Monoclinic Mg2ZnHgTe4 from first principles

This crystal was derived from MgHgTe2 (Pmn21) by replacing 50% of the Hg by Zn in an ordered pattern.

The geometry is from PBEsol (VASP, 450 eV cutoff) under symmetry constraints. Values from the hybrid HSE06 (VASP) and the machine-learned potential PET-OMAD-S+D3(BJ) follow a separate relaxation.

Computing times, on virtual CPUs of a shared AMD EPYC server
Method | k-points | One run
PBEsol (VASP) | 5×3×4 | not given
r2SCAN (GPAW) | 5×3×4 | 5.7 min on 8 CPUs
DD-RSH-CAM (VASP) | 3×2×2 | not given
HSE06 (VASP) | 4×2×3 | not given
PET-OMAD-S+D3(BJ) | n/a | under 1 s on 1 CPU
One run is the wall time to compute the 8-atom cell from scratch, at fixed geometry with those k-points, plus any analysis of its bands, orbitals and charges, which differs between methods. One run of DD-RSH-CAM (VASP) leaves out the run for its permittivity. Semilocal runs correct the energies, forces and stresses of HSE06 (VASP) for a coarse k-mesh, and a single run's time leaves them out.

Spin-orbit coupling is left out of the properties listed below, though the crystal holds Hg and Te. The HSE06 k-mesh is coarse, which can put its gap about 0.05 eV off.

data_Mg2ZnHgTe4
_symmetry_space_group_name_H-M 'Pm'
_symmetry_Int_Tables_number 6
_cell_length_a 6.365
_cell_length_b 4.5
_cell_length_c 9.006
_cell_angle_alpha 90
_cell_angle_beta 90.05
_cell_angle_gamma 90
loop_
_atom_site_label
_atom_site_fract_x
_atom_site_fract_y
_atom_site_fract_z
Mg1 0.999 0 0.877
Mg2 0.4999 0.5 0.1326
Te1 0.2377 0 0.6161
Te2 0.7792 0.5 0.3716
Te3 0.2437 0 0.1355
Te4 0.7453 0.5 0.8777
Zn1 0.0048 0 0.3752
Hg1 0.503 0.5 0.6143

Mg has 4 Te at 2.77 to 2.80 Å; Zn has 4 Te at 2.63 to 2.67 Å; Hg has 4 Te at 2.81 to 2.83 Å.

Property | PBEsol | HSE06 | PET-OMAD-S+D3(BJ)
Band gap (eV) | 1.03 | 1.85 | n/a
Formation energy (eV/atom) | −0.531 | −0.730 | −0.453
Volume per atom (Å³) | 32.25 | 32.85 | 30.99
Bulk modulus (GPa) | 41 | n/a | 43
Harmonic-mean electron mass (m_e) | 0.102 | 0.138 | n/a
Harmonic-mean hole mass (m_e) | 0.23 | 0.47 | n/a

In PBEsol the gap is direct; the valence edge is mainly Te p; the conduction edge is mainly Te s and Hg s. mBEEF in the program VASP has no result, as its relaxation didn't settle in 14 steps.

At 0 K, PBEsol finds no imaginary vibration at the zone centre.